TiNbMo4 (P2/m)

The starting structure is that of Mo (Im-3m), with 1/6 of the Mo replaced by Nb and 1/6 of the Mo replaced by Ti in one ordered arrangement.

How was it computed?
VASP relaxed the cell in r2SCAN, with PBE PAW potentials (Ti_sv, Nb_sv, Mo_sv), a 450 eV cutoff, Gaussian smearing of 0.1 eV. A copy was also relaxed with the machine-learned potential PET-OMAD-S.

Computing times, on virtual CPUs of a shared server
Method | k-points | One run
r2SCAN (VASP) | 13×8×5 | not given
r2SCAN (GPAW) | 13×8×5 | 4 min on 8 CPUs
LAK (VASP) | 13×8×5 | not given
PET-OMAD-S | n/a | under 1 s on 1 CPU
One run is the wall time to compute the 6-atom cell from scratch, at fixed geometry with those k-points, plus any analysis of its bands, orbitals and charges, which differs between methods.

The density of states is a broadened average over interpolated bands, and can be 20% or more from the value at the Fermi level itself. The k-mesh alone can make changes of about 3% in the density of states, so its trend here is hardly resolved.

Where are the atoms?
Monoclinic, P2/m (No. 10), with a = 2.801 Å, b = 4.454 Å, c = 7.708 Å, β = 90.0°
Ti 1d (1/2, 0, 0)
Nb 1h (1/2, 1/2, 1/2)
Mo 2m (0.159, 0, 0.669), 2n (0.152, 1/2, 0.164)

What does the calculation predict?
Property | Method and value
Formation energy (eV/atom) | r2SCAN gives −0.104, PET-OMAD-S gives −0.110
Volume per atom (Å³) | r2SCAN gives 16.03, PET-OMAD-S gives 15.62
Bulk modulus (GPa) | PET-OMAD-S gives 213
Density of states at E_F (states/eV per atom) | r2SCAN gives 0.75

It has no band gap in r2SCAN, and the states at the Fermi level are mainly Mo d and Ti d.

What is known of its stability?
At 0 K, PET-OMAD-S finds no imaginary vibration in a supercell of 48 atoms.